Crystal record: CaZnAsI (R-3m)

The starting structure is a calculated one from the Alexandria database (agm005217087).

How was it computed?
HSE06+D3: hybrid DFT (VASP), gave the structure
r2SCAN+D3(BJ): meta-GGA DFT (our DFT code), relaxed for itself
PET-OMat-S+D3(BJ): machine-learned potential, relaxed for itself

Computing times, on virtual CPUs of a shared AMD EPYC server
Method | k-points | One run
HSE06+D3 (VASP) | 3×3×3 | not given
r2SCAN+D3(BJ) (our DFT code) | 6×6×6 | 63 s on 1 CPU
r2SCAN+rVV10 (VASP) | 6×6×6 | not given
r2SCAN0 (our DFT code) | 4×4×4 | 2.3 min on 2 CPUs
PET-OMat-S+D3(BJ) | n/a | under 1 s on 1 CPU
One run is the wall time to compute the 8-atom cell from scratch, at fixed geometry with those k-points, plus any analysis of its bands, orbitals and charges, which differs between methods. Semilocal runs correct the energies, forces and stresses of HSE06+D3 (VASP) for a coarse k-mesh, and a single run's time leaves them out.

Spin-orbit coupling is left out of the properties listed below, though the crystal holds I. The formation energy's elemental references include the I2 molecule. HSE06+D3 (VASP): In tests on layered crystals, this functional mostly had a layer's own lattice within 1%, but put the layers 2 to 3% too far apart. The HSE06+D3 k-mesh is coarse, which can put its gap about 0.1 eV off.

Where are the atoms?
{"space_group": "R-3m (No. 166, hexagonal axes)", "abc_angstrom": [4.223, 4.223, 43.162], "angles": [90, 90, 120], "sites": [["Ca", "6c", 0, 0, 0.0801], ["Zn", "6c", 0, 0, 0.3122], ["As", "6c", 0, 0, 0.3719], ["I", "6c", 0, 0, 0.2097]]}

What does the calculation predict?
Property | Method and value
Band gap (eV) | HSE06+D3 gives 1.55, r2SCAN+D3(BJ) gives 1.07
Formation energy (eV/atom) | r2SCAN+D3(BJ) gives −1.276, PET-OMat-S+D3(BJ) gives −1.123
Volume per atom (Å³) | HSE06+D3 gives 27.78, r2SCAN+D3(BJ) gives 27.08, PET-OMat-S+D3(BJ) gives 26.79
Bulk modulus (GPa) | PET-OMat-S+D3(BJ) gives 33
Harmonic-mean electron mass (m_e) | r2SCAN+D3(BJ) gives 0.154

In HSE06+D3 the gap is direct; the valence edge is mainly As p; the conduction edge is mainly Zn s. r2SCAN0 typically makes a semiconductor's gap 0.7 eV too wide. The hybrid r2SCAN0 in our DFT code disagrees on the band gap, giving 2.41 eV. rVV10 in our DFT code disagrees on the band gap, giving 0.40 eV.

What is known of its stability?
At 0 K, HSE06+D3 finds no imaginary vibration at the zone centre.